Relaxed structures: GeAsSe

In GeAsSe, a fraction x of the As atoms was replaced by P. Every composition used one cell of 12 atoms with 4 of these sites, and the atoms and the lattice relaxed.

GeAsSe (started in C2/m), relaxed in HSE06+D3(BJ) (VASP):
{"group": "P-1", "cell": {"a": 3.79, "b": 5.858, "c": 6.617, "alpha": 86.86, "beta": 89.99, "gamma": 71.21}, "sites": [["As", "2i", 0.3956, 0.2099, 0.9269], ["Ge", "2i", 0.0561, 0.8871, 0.2895], ["Se", "2i", 0.1474, 0.7041, 0.6207]]}

Ge4As3PSe4 (P1), relaxed in rVV10 (our DFT code):
12
Lattice="-5.7551 1.9523 -0.0268 -0.0007 7.8069 -0.0001 0.5112 3.9035 -6.8178" pbc="T T T"
As -4.126 11.712 -6.351
As -4.099 7.807 -6.305
Ge -4.787 5.853 -4.857
Ge -4.791 9.762 -4.863
Se -1.403 3.909 -4.217
Se -1.405 7.801 -4.216
Se -3.853 5.848 -2.609
Se -3.857 9.769 -2.616
Ge -0.474 3.933 -1.967
Ge -0.476 7.776 -1.967
P -1.035 5.855 -0.588
As -1.161 1.951 -0.514

Ge4As3PSe4 (P1), relaxed in HSE06+D3(BJ) (VASP):
12
Lattice="-5.553 1.8833 -0.0397 -0.0061 7.5144 -0.001 0.4746 3.7576 -6.568" pbc="T T T"
As -3.952 7.52 -6.112
As -3.979 11.278 -6.147
Ge -4.606 5.639 -4.694
Ge -4.614 9.4 -4.701
Se -1.359 3.759 -4.088
Se -1.365 7.51 -4.088
Se -3.733 5.635 -2.501
Se -3.741 9.408 -2.51
Ge -0.491 3.783 -1.893
Ge -0.496 7.487 -1.895
As -1.141 1.877 -0.478
P -1.03 5.635 -0.544

Ge2AsPSe2 (P-1), relaxed in rVV10 (our DFT code):
{"group": "P-1", "cell": {"a": 6.078, "b": 7.729, "c": 7.826, "alpha": 60.42, "beta": 84.97, "gamma": 71.65}, "sites": [["As", "2i", 0.203, 0.1642, 0.0708], ["Ge", "2i", 0.1032, 0.3336, 0.2886], ["Ge", "2i", 0.1044, 0.8261, 0.29], ["P", "2i", 0.1853, 0.6605, 0.0881], ["Se", "2i", 0.2979, 0.1157, 0.6191], ["Se", "2i", 0.2992, 0.6157, 0.6205]]}

Ge2AsPSe2 (P-1), relaxed in vdW-DF3-opt1 (Quantum ESPRESSO):
{"group": "P-1", "cell": {"a": 5.938, "b": 7.59, "c": 7.65, "alpha": 60.29, "beta": 77.39, "gamma": 71.34}, "sites": [["As", "2i", 0.2084, 0.2301, 0.9339], ["Ge", "2i", 0.1066, 0.6191, 0.7138], ["Ge", "2i", 0.109, 0.114, 0.7108], ["P", "2i", 0.1913, 0.7439, 0.9175], ["Se", "2i", 0.2987, 0.7337, 0.3799], ["Se", "2i", 0.3016, 0.2359, 0.3768]]}

Ge2AsPSe2 (P-1), relaxed in HSE06+D3(BJ) (VASP):
{"group": "P-1", "cell": {"a": 5.857, "b": 7.452, "c": 7.539, "alpha": 60.39, "beta": 77.37, "gamma": 71.48}, "sites": [["As", "2i", 0.2073, 0.2321, 0.9319], ["Ge", "2i", 0.1088, 0.6199, 0.7122], ["Ge", "2i", 0.1106, 0.1143, 0.7103], ["P", "2i", 0.1906, 0.7445, 0.9169], ["Se", "2i", 0.2967, 0.7356, 0.3777], ["Se", "2i", 0.2988, 0.2376, 0.3757]]}

Ge4AsP3Se4 (P1), relaxed in rVV10 (our DFT code):
12
Lattice="-5.7846 1.915 0.0347 -0.0016 7.6545 -0.0002 0.5845 3.8272 -6.7386" pbc="T T T"
P -4.219 7.655 -6.152
As -4.073 11.485 -6.219
Ge -4.792 5.769 -4.751
Ge -4.798 9.544 -4.754
Se -1.374 3.816 -4.163
Se -1.382 7.663 -4.173
Se -3.837 5.747 -2.519
Se -3.842 9.565 -2.522
Ge -0.425 3.824 -1.93
Ge -0.43 7.658 -1.94
P -1.031 5.743 -0.575
P -1.007 1.912 -0.526

Ge4AsP3Se4 (P1), relaxed in HSE06+D3(BJ) (VASP):
12
Lattice="-5.5636 1.8563 0.0084 -0.0118 7.3878 -0.0031 0.5289 3.6957 -6.4942" pbc="T T T"
P -4.055 7.4 -5.979
As -3.928 11.097 -6.039
Ge -4.596 5.577 -4.605
Ge -4.607 9.224 -4.611
Se -1.35 7.393 -4.057
Se -1.336 3.681 -4.043
Se -3.713 5.557 -2.422
Se -3.724 9.247 -2.428
Ge -0.459 3.69 -1.859
Ge -0.471 7.389 -1.871
P -1.006 1.843 -0.491
P -1.034 5.541 -0.529

GePSe (P-1), relaxed in r2SCAN+D3(BJ) (our DFT code):
{"group": "P-1", "cell": {"a": 3.71, "b": 6.087, "c": 6.624, "alpha": 84.4, "beta": 89.99, "gamma": 72.29}, "sites": [["Ge", "2i", 0.0469, 0.9059, 0.29], ["P", "2i", 0.4122, 0.176, 0.9147], ["Se", "2i", 0.1466, 0.7059, 0.6199]]}

GePSe (P-1), relaxed in rVV10 (our DFT code):
{"group": "P-1", "cell": {"a": 3.792, "b": 6.102, "c": 6.726, "alpha": 84.3, "beta": 90.0, "gamma": 71.93}, "sites": [["Ge", "2i", 0.0491, 0.9016, 0.2888], ["P", "2i", 0.41, 0.1803, 0.9182], ["Se", "2i", 0.1499, 0.6994, 0.6229]]}

GePSe (started in P-1), relaxed in vdW-DF3-opt1 (Quantum ESPRESSO):
{"group": "C2/m", "cell": {"a": 11.285, "b": 3.729, "c": 6.56, "beta": 95.24}, "sites": [["Ge", "4i", 0.052, 0, 0.2869], ["P", "4i", 0.0936, 0.5, 0.0757], ["Se", "4i", 0.151, 0, 0.6252]]}
